Orthorhombic Ta2NbHfO8 from first principles

This crystal was modelled from Nb3VO8 (Pmmm; itself made from NbO2 by substitution) by replacing V by Hf, then replacing 66.7% of the Nb by Ta in an ordered pattern.

The geometry is from r2SCAN (VASP, 520 eV cutoff) under symmetry constraints. Values from the machine-learned potential SevenNet-0 follow a separate relaxation.

Computing times, on virtual CPUs of a shared Intel Xeon server
Method | k-points | One run
r2SCAN (VASP) | 11×5×5 | 4.5 min on 2 CPUs
SevenNet-0 | n/a | under 1 s on 1 CPU
One run is the wall time to compute the 12-atom cell from scratch, at fixed geometry with those k-points, plus any analysis of its bands, orbitals and charges, which differs between methods.

A machine-learned potential finds that this structure, once disturbed, distorts and gains at least 16 meV per atom. The density of states is a broadened average over interpolated bands, and can be 20% or more from the value at the Fermi level itself.

data_Ta2NbHfO8
_symmetry_space_group_name_H-M 'Pmmm'
_symmetry_Int_Tables_number 47
_cell_length_a 3.02
_cell_length_b 6.874
_cell_length_c 6.936
_cell_angle_alpha 90
_cell_angle_beta 90
_cell_angle_gamma 90
loop_
_atom_site_label
_atom_site_fract_x
_atom_site_fract_y
_atom_site_fract_z
O1 0 0.2964 0
O2 0.5 0.5 0.2983
O3 0 0.2123 0.5
O4 0.5 0 0.2041
Hf1 0.5 0.5 0
Ta1 0 0 0
Nb1 0.5 0 0.5
Ta2 0 0.5 0.5

Property | r2SCAN | SevenNet-0
Formation energy (eV/atom) | −3.054 | −2.799
Volume per atom (Å³) | 12.00 | 12.32
Bulk modulus (GPa) | n/a | 199
Density of states within 0.4 eV of E_F (states/eV per atom) | 0.40 | n/a

It has no band gap in r2SCAN, and the states at the Fermi level are mainly Ta d and Nb d.

At 0 K, SevenNet-0 finds it unstable, with imaginary vibration in a supercell of 24 atoms (down to 163i cm⁻¹).